Triclinic Fe4SbAs3S4 from first principles

This crystal was built from FeSbS (P21/c) by replacing 75% of the Sb by As in an ordered pattern.

How was it computed?
PBEsol: plane-wave DFT (VASP), gave the structure
G0W0@PBE: many-body GW (VASP), at the PBEsol geometry
PET-OMat-S: machine-learned potential, relaxed for itself

Computing times, on virtual CPUs of a shared server
Method | k-points | One run
PBEsol (VASP) | 5×5×5 | 3.5 min on 2 CPUs
r2SCAN (VASP) | 5×5×5 | 2.9 min on 6 CPUs
HSE06 (VASP) | 3×3×3 | 33 min on 16 CPUs
G0W0@PBE (VASP) | 2×2×2 | 9.2 min on 16 CPUs
PET-OMat-S | n/a | under 1 s on 1 CPU
One run is the wall time to compute the 12-atom cell from scratch, at fixed geometry with those k-points, plus any analysis of its bands, orbitals and charges, which differs between methods.

The G0W0@PBE gap is rough, as its k-mesh is coarse. The properties listed below are for a state with no moment on Fe. The formation energy's elemental references include the S8 molecule.

Where are the atoms?
The crystal is triclinic (P1). Its primitive cell in POSCAR format:
Fe4SbAs3S4
1.0
5.7465 0.0346 -0.012
0.0337 5.6629 -0.0134
-2.1777 -0.0257 5.3291
S Fe As Sb
4 4 3 1
Direct
0.6468 0.6407 0.8266
0.3504 0.3679 0.1752
0.3502 0.1336 0.6776
0.6501 0.8648 0.3237
0.2873 0.0092 0.296
0.2968 0.4943 0.8003
0.7075 0.9817 0.705
0.7094 0.5122 0.1955
0.1466 0.6345 0.3705
0.1464 0.8663 0.8731
0.853 0.1312 0.1268
0.8556 0.3636 0.6295

What is known of its stability?
At 0 K, PET-OMat-S finds no imaginary vibration at the zone centre. Its PBEsol energy of mixing from FeSbS and FeAsS in the P21/c structure is +20 meV/atom.

What does the calculation predict?
Method | Band gap (eV) | Formation energy (eV/atom) | Volume per atom (Å³) | Bulk modulus (GPa)
PBEsol | 0.70 | −0.555 | 14.44 | n/a
G0W0@PBE | 0.97 | n/a | n/a | n/a
PET-OMat-S | n/a | −0.411 | 15.04 | 152

In PBEsol the gap is indirect; the valence edge is mainly Fe d; the conduction edge is mainly Fe d. The hybrid HSE06 in the program VASP disagrees on the band gap, giving 1.41 eV.